Relaxed structures: SnGeO4

Shear strain was applied to SnGeO4 between [001] and [100]. The strain is the decrease of the right angle between them, in hundredths of a radian. Indices refer to the conventional cell of the ordered crystal (Pmn21). Only the atoms relaxed in the strained cells.

SnGeO4 (Pmn21), +1.12% shear strain between [001] and [100], relaxed in PBE (VASP):
{"group": "Pc", "cell": {"a": 3.093, "b": 9.34, "c": 5.542, "beta": 123.28}, "sites": [["Ge", "2a", 0.9975, 0.1143, 0.9985], ["O", "2a", 0.3008, 0.0239, 0.8026], ["O", "2a", 0.3076, 0.4674, 0.3044], ["O", "2a", 0.6775, 0.2057, 0.1786], ["O", "2a", 0.7123, 0.262, 0.7129], ["Sn", "2a", 0.0043, 0.3636, 0.5031]]}

SnGeO4 (Pmn21), +2.25% shear strain between [001] and [100], relaxed in PBE (VASP):
{"group": "Pc", "cell": {"a": 3.093, "b": 9.34, "c": 5.513, "beta": 122.83}, "sites": [["Ge", "2a", 0.9964, 0.1143, 0.9985], ["O", "2a", 0.2988, 0.024, 0.8023], ["O", "2a", 0.3108, 0.4674, 0.3042], ["O", "2a", 0.6764, 0.2056, 0.1788], ["O", "2a", 0.7118, 0.2621, 0.7131], ["Sn", "2a", 0.0057, 0.3636, 0.5031]]}

SnGeO4 (Pmn21), +3.38% shear strain between [001] and [100], relaxed in PBE (VASP):
{"group": "Pc", "cell": {"a": 3.093, "b": 9.34, "c": 5.484, "beta": 122.38}, "sites": [["Ge", "2a", 0.9953, 0.1144, 0.9985], ["O", "2a", 0.2965, 0.0242, 0.802], ["O", "2a", 0.314, 0.4672, 0.3039], ["O", "2a", 0.6755, 0.2055, 0.1792], ["O", "2a", 0.7116, 0.2623, 0.7134], ["Sn", "2a", 0.0071, 0.3636, 0.5031]]}
